Relaxed structures: Cd4S3Se

Hydrostatic pressure was applied to Cd4S3Se. The atoms and the lattice relaxed at each pressure.

Cd4S3Se (Cm), relaxed in PBE+D3(BJ) (GPAW):
{"group": "Cm", "cell": {"a": 15.436, "b": 4.18, "c": 7.235, "beta": 117.93}, "sites": [["Cd", "2a", 0.0055, 0.5, 0.8365], ["Cd", "2a", 0.2435, 0.5, 0.4024], ["Cd", "2a", 0.2503, 0, 0.9247], ["Cd", "2a", 0.4993, 0.5, 0.335], ["S", "2a", 0.0581, 0.5, 0.2258], ["S", "2a", 0.0642, 0, 0.73], ["S", "2a", 0.3123, 0.5, 0.1467], ["Se", "2a", 0.3127, 0, 0.6448]]}

Cd4S3Se (Cm), at 2 GPa, relaxed in PBE (VASP):
{"group": "Cm", "cell": {"a": 15.483, "b": 4.196, "c": 7.264, "beta": 117.96}, "sites": [["Cd", "2a", 0.0056, 0.5, 0.8366], ["Cd", "2a", 0.2436, 0.5, 0.4025], ["Cd", "2a", 0.2503, 0, 0.9248], ["Cd", "2a", 0.4995, 0.5, 0.3352], ["S", "2a", 0.058, 0.5, 0.2257], ["S", "2a", 0.0641, 0, 0.7298], ["S", "2a", 0.3123, 0.5, 0.1466], ["Se", "2a", 0.3126, 0, 0.6448]]}

Cd4S3Se (Cm), at 2 GPa, relaxed in PBE+D3(BJ) (GPAW):
{"group": "Cm", "cell": {"a": 15.273, "b": 4.134, "c": 7.152, "beta": 117.88}, "sites": [["Cd", "2a", 0.0058, 0.5, 0.8363], ["Cd", "2a", 0.2426, 0.5, 0.4016], ["Cd", "2a", 0.2509, 0, 0.925], ["Cd", "2a", 0.4991, 0.5, 0.3356], ["S", "2a", 0.0574, 0.5, 0.2254], ["S", "2a", 0.0648, 0, 0.7305], ["S", "2a", 0.3124, 0.5, 0.147], ["Se", "2a", 0.3131, 0, 0.6444]]}

Cd4S3Se (Cm), at 4 GPa, relaxed in PBE (VASP):
{"group": "Cm", "cell": {"a": 15.328, "b": 4.152, "c": 7.186, "beta": 117.94}, "sites": [["Cd", "2a", 0.0057, 0.5, 0.8361], ["Cd", "2a", 0.2428, 0.5, 0.4019], ["Cd", "2a", 0.2509, 0, 0.9253], ["Cd", "2a", 0.4994, 0.5, 0.3356], ["S", "2a", 0.0574, 0.5, 0.2251], ["S", "2a", 0.0646, 0, 0.7302], ["S", "2a", 0.3124, 0.5, 0.1472], ["Se", "2a", 0.3128, 0, 0.6446]]}

Cd4S3Se (Cm), at 4 GPa, relaxed in PBE+D3(BJ) (GPAW):
{"group": "Cm", "cell": {"a": 15.134, "b": 4.094, "c": 7.079, "beta": 117.81}, "sites": [["Cd", "2a", 0.0062, 0.5, 0.8357], ["Cd", "2a", 0.2412, 0.5, 0.401], ["Cd", "2a", 0.2518, 0, 0.9255], ["Cd", "2a", 0.4986, 0.5, 0.3361], ["S", "2a", 0.0564, 0.5, 0.2245], ["S", "2a", 0.0658, 0, 0.7313], ["S", "2a", 0.3123, 0.5, 0.1479], ["Se", "2a", 0.3136, 0, 0.6439]]}

Cd4S3Se (Cm), at 6 GPa, relaxed in PBE (VASP):
{"group": "Cm", "cell": {"a": 15.19, "b": 4.114, "c": 7.115, "beta": 117.87}, "sites": [["Cd", "2a", 0.0061, 0.5, 0.8356], ["Cd", "2a", 0.2414, 0.5, 0.4009], ["Cd", "2a", 0.252, 0, 0.9258], ["Cd", "2a", 0.499, 0.5, 0.3365], ["S", "2a", 0.0563, 0.5, 0.2242], ["S", "2a", 0.0657, 0, 0.7314], ["S", "2a", 0.3123, 0.5, 0.1479], ["Se", "2a", 0.3133, 0, 0.6436]]}

Cd4S3Se (Cm), at 6 GPa, relaxed in PBE+D3(BJ) (GPAW):
{"group": "Cm", "cell": {"a": 14.988, "b": 4.063, "c": 7.0, "beta": 117.55}, "sites": [["Cd", "2a", 0.0078, 0.5, 0.8365], ["Cd", "2a", 0.2382, 0.5, 0.3997], ["Cd", "2a", 0.2545, 0, 0.925], ["Cd", "2a", 0.497, 0.5, 0.3384], ["S", "2a", 0.0539, 0.5, 0.224], ["S", "2a", 0.0683, 0, 0.7342], ["S", "2a", 0.3112, 0.5, 0.1478], ["Se", "2a", 0.3152, 0, 0.6404]]}
